Crystal record: Zn3MoO6 (R-3)

This crystal was built from Ca3MoO6 (R-3) by replacing Ca by Zn.

How was it computed?
Structure relaxed by HSE06 in our DFT code. Also run on that structure: MS1 (VASP). Relaxed separately: r2SCAN (our DFT code) and the machine-learned potential PET-OMat-S.

Computing times, on virtual CPUs of a shared AMD EPYC server
Method | k-points | One run
HSE06 (our DFT code) | 3×3×3 | 40 s on 2 CPUs
r2SCAN (our DFT code) | 4×4×4 | 73 s on 1 CPU
MS1 (VASP) | 4×4×4 | not given
r2SCAN+rVV10 (our DFT code) | 4×4×4 | 34 s on 1 CPU
HSE06+BSE (VASP) | 4×4×4 | not given
PET-OMat-S | n/a | under 1 s on 1 CPU
One run is the wall time to compute the 20-atom cell from scratch, at fixed geometry with those k-points, plus any analysis of its bands, orbitals and charges, which differs between methods. Semilocal runs correct the energies, forces and stresses of HSE06 (our DFT code) for a coarse k-mesh, and a single run's time leaves them out. The time of a method with +BSE in its name includes its semilocal bands and screening, but not the run whose gap it borrows.

A machine-learned potential finds that this structure, once disturbed, distorts and gains at least 43 meV per atom. MS1 is a meta-GGA “made simple”, with one fitted parameter. MS1 typically makes a semiconductor's gap 0.6 eV too narrow. The HSE06 k-mesh is coarse, which can put its gap about 0.05 eV off.

Where are the atoms?
data_Zn3MoO6
_symmetry_space_group_name_H-M 'R-3'
_symmetry_Int_Tables_number 148
_cell_length_a 8.652
_cell_length_b 8.652
_cell_length_c 10.206
_cell_angle_alpha 90
_cell_angle_beta 90
_cell_angle_gamma 120
loop_
_atom_site_label
_atom_site_fract_x
_atom_site_fract_y
_atom_site_fract_z
O1 0.1801 0.1733 0.1112
O2 0.0237 0.1929 0.3965
Zn1 0.0407 0.272 0.2125
Mo1 0 0 0
Mo2 0 0 0.5

Zn has 6 O at 1.98 to 2.35 Å; Mo has 6 O at 1.90 to 1.91 Å.

What is known of its stability?
At 0 K, HSE06 finds it unstable, with imaginary vibration at the zone centre (down to 132i cm⁻¹).

What does the calculation predict?
Property | Method and value
Band gap (eV) | HSE06 gives 3.17, r2SCAN gives 2.00, MS1 gives 1.99
Formation energy (eV/atom) | HSE06 gives −1.565, r2SCAN gives −1.721
Volume per atom (Å³) | HSE06 gives 11.03, r2SCAN gives 10.94, PET-OMat-S gives 11.47
Harmonic-mean electron mass (m_e) | r2SCAN gives 1.037
Harmonic-mean hole mass (m_e) | r2SCAN gives 2.63
Highest TO phonon at Γ (cm⁻¹) | HSE06 gives 845, r2SCAN gives 812, PET-OMat-S gives 765

In HSE06 the gap is indirect. Excitons were added by the Bethe-Salpeter equation (HSE06+BSE, in VASP), on r2SCAN bands moved rigidly to the gap of HSE06. In tests, such excitons' binding energies lay 10 to 90% above those of published calculations. The ions are held still. In a polar crystal their screening weakens the real binding, at times severalfold if it is well under 1 eV. The equation's k-mesh and limited bands can put its refractive index 5% off, or 10% near the absorption edge. HSE06's gap is often 1 to 3 eV too narrow in a wide-gap crystal, and about 1 eV in a thin film, which puts the excitons too low by as much, and an index up to 15% too high. In HSE06+BSE, the lowest direct exciton's binding energy is 0.67 eV and the mean refractive index at 589 nm is 2.63. The binding energy counts from the smallest direct gap, and that exciton is dark or weak.